Relaxed structures: In4NPAs2

In In4NPAs2, every In atom was replaced by Al or Ga. Each began in the structure of In4NPAs2, and the atoms and the lattice relaxed within its symmetry.

Ga4NPAs2 (Cm), relaxed in PBE (doubtful: the result may have an error that comes from the set-up or the analysis):
{"group": "Cm", "cell": {"a": 12.574, "b": 3.825, "c": 6.619, "beta": 100.55}, "sites": [["As", "2a", 0.0036, 0, 0.0186], ["As", "2a", 0.2505, 0, 0.7483], ["Ga", "2a", 0.1899, 0.5, 0.5194], ["Ga", "2a", 0.2016, 0, 0.1076], ["Ga", "2a", 0.4107, 0.5, 0.3142], ["Ga", "2a", 0.4484, 0, 0.804], ["N", "2a", 0.2501, 0.5, 0.2564], ["P", "2a", 0.4953, 0, 0.4815]]}
